Crystal record: MgTlAs (P4/nmm)

This crystal was modelled from MgTlSb (P4/nmm) by replacing Sb by As.

How was it computed?
r2SCAN: meta-GGA DFT (VASP), gave the structure
HSE06: hybrid DFT (VASP), at the r2SCAN geometry
PBEsol: plane-wave DFT (VASP), relaxed for itself
PET-OMAD-S: machine-learned potential, relaxed for itself

Computing times, on virtual CPUs of a shared Intel Xeon server
Method | k-points | One run
r2SCAN (VASP) | 6×6×4 | not given
r2SCAN (GPAW) | 6×6×4 | 2.9 min on 4 CPUs
PBEsol (VASP) | 6×6×4 | not given
GLLB-SC (GPAW) | 6×6×4 | 89 s on 2 CPUs
MVS (VASP) | 6×6×4 | not given
N12-SX (VASP) | 3×3×2 | not given
HSE06 (VASP) | 3×3×2 | not given
PET-OMAD-S | n/a | under 1 s on 1 CPU
One run is the wall time to compute the 6-atom cell from scratch, at fixed geometry with those k-points, plus any analysis of its bands, orbitals and charges, which differs between methods.

Spin-orbit coupling is left out of the properties listed below, though the crystal holds Tl.

Where are the atoms?
Tetragonal, P4/nmm (No. 129, origin choice 1), with a = 4.581 Å, c = 7.297 Å
Mg 2a (0, 0, 0)
As 2c (0, 1/2, 0.198)
Tl 2c (1/2, 0, 0.364)

What does the calculation predict?
Property | r2SCAN | HSE06 | PBEsol | PET-OMAD-S
Band gap (eV) | 0.19 | 0.28 | 0.10 | n/a
Formation energy (eV/atom) | −0.419 | n/a | −0.313 | −0.314
Volume per atom (Å³) | 25.53 | n/a | 24.45 | 24.67
Highest TO phonon at Γ (cm⁻¹) | 268 | n/a | 260 | 265

What is known of its stability?
At 0 K, r2SCAN finds no imaginary vibration at the zone centre, though PBEsol finds almost no stiffness against one strain.